Relaxed structures: In4GaAsSb4

In In4GaAsSb4, every Sb atom was replaced by P or Bi. Each began in the structure of In4GaAsSb4, and the atoms and the lattice relaxed within its symmetry.

In4GaAsP4 (Imm2), relaxed in r2SCAN (our DFT code):
{"group": "Imm2", "cell": {"a": 4.134, "b": 4.135, "c": 29.375}, "sites": [["As", "2a", 0, 0, 0.947], ["Ga", "2b", 0, 0.5, 0.7986], ["In", "2b", 0, 0.5, 0.0012], ["In", "2b", 0, 0.5, 0.2044], ["In", "2b", 0, 0.5, 0.3929], ["In", "2b", 0, 0.5, 0.6029], ["P", "2a", 0, 0, 0.1537], ["P", "2a", 0, 0, 0.3418], ["P", "2a", 0, 0, 0.552], ["P", "2a", 0, 0, 0.7555]]}

In4GaAsP4 (Imm2), relaxed in LDA (CP2K):
{"group": "Imm2", "cell": {"a": 4.093, "b": 4.093, "c": 29.033}, "sites": [["As", "2b", 0, 0.5, 0.947], ["Ga", "2a", 0, 0, 0.7985], ["In", "2a", 0, 0, 0.0013], ["In", "2a", 0, 0, 0.2044], ["In", "2a", 0, 0, 0.3928], ["In", "2a", 0, 0, 0.6029], ["P", "2b", 0, 0.5, 0.1537], ["P", "2b", 0, 0.5, 0.3417], ["P", "2b", 0, 0.5, 0.5521], ["P", "2b", 0, 0.5, 0.7555]]}

In4GaAsBi4 (Imm2), relaxed in PBEsol (our DFT code):
{"group": "Imm2", "cell": {"a": 4.601, "b": 4.607, "c": 32.64}, "sites": [["As", "2b", 0, 0.5, 0.9475], ["Bi", "2b", 0, 0.5, 0.1505], ["Bi", "2b", 0, 0.5, 0.3507], ["Bi", "2b", 0, 0.5, 0.5442], ["Bi", "2b", 0, 0.5, 0.7572], ["Ga", "2a", 0, 0, 0.8041], ["In", "2a", 0, 0, 0.2037], ["In", "2a", 0, 0, 0.4041], ["In", "2a", 0, 0, 0.5971], ["In", "2a", 0, 0, 0.9909]]}

In4GaAsBi4 (Imm2), relaxed in LDA (CP2K):
{"group": "Imm2", "cell": {"a": 4.553, "b": 4.56, "c": 32.235}, "sites": [["As", "2a", 0, 0, 0.9476], ["Bi", "2a", 0, 0, 0.1506], ["Bi", "2a", 0, 0, 0.3505], ["Bi", "2a", 0, 0, 0.5445], ["Bi", "2a", 0, 0, 0.757], ["Ga", "2b", 0, 0.5, 0.8038], ["In", "2b", 0, 0.5, 0.2036], ["In", "2b", 0, 0.5, 0.4037], ["In", "2b", 0, 0.5, 0.5973], ["In", "2b", 0, 0.5, 0.9914]]}

In4GaAsBi4 (Imm2), held on the lattice of In4GaAsSb4, relaxed in r2SCAN (our DFT code):
{"group": "Imm2", "cell": {"a": 4.515, "b": 4.516, "c": 31.917}, "sites": [["As", "2a", 0, 0, 0.5526], ["Bi", "2a", 0, 0, 0.1495], ["Bi", "2a", 0, 0, 0.3494], ["Bi", "2a", 0, 0, 0.7426], ["Bi", "2a", 0, 0, 0.9559], ["Ga", "2b", 0, 0.5, 0.1959], ["In", "2b", 0, 0.5, 0.0091], ["In", "2b", 0, 0.5, 0.4028], ["In", "2b", 0, 0.5, 0.596], ["In", "2b", 0, 0.5, 0.7962]]}

In4GaAsBi4 (Imm2), held on the lattice of In4GaAsSb4, relaxed in PBEsol (our DFT code):
{"group": "Imm2", "cell": {"a": 4.497, "b": 4.498, "c": 31.704}, "sites": [["As", "2b", 0, 0.5, 0.5526], ["Bi", "2b", 0, 0.5, 0.1494], ["Bi", "2b", 0, 0.5, 0.3494], ["Bi", "2b", 0, 0.5, 0.7425], ["Bi", "2b", 0, 0.5, 0.956], ["Ga", "2a", 0, 0, 0.1958], ["In", "2a", 0, 0, 0.0093], ["In", "2a", 0, 0, 0.4029], ["In", "2a", 0, 0, 0.5959], ["In", "2a", 0, 0, 0.7961]]}

In4GaAsBi4 (Imm2), held on the lattice of In4GaAsSb4, relaxed in LDA (CP2K):
{"group": "Imm2", "cell": {"a": 4.46, "b": 4.461, "c": 31.44}, "sites": [["As", "2a", 0, 0, 0.5525], ["Bi", "2a", 0, 0, 0.1496], ["Bi", "2a", 0, 0, 0.3494], ["Bi", "2a", 0, 0, 0.7428], ["Bi", "2a", 0, 0, 0.9556], ["Ga", "2b", 0, 0.5, 0.1961], ["In", "2b", 0, 0.5, 0.0088], ["In", "2b", 0, 0.5, 0.4027], ["In", "2b", 0, 0.5, 0.5963], ["In", "2b", 0, 0.5, 0.7962]]}
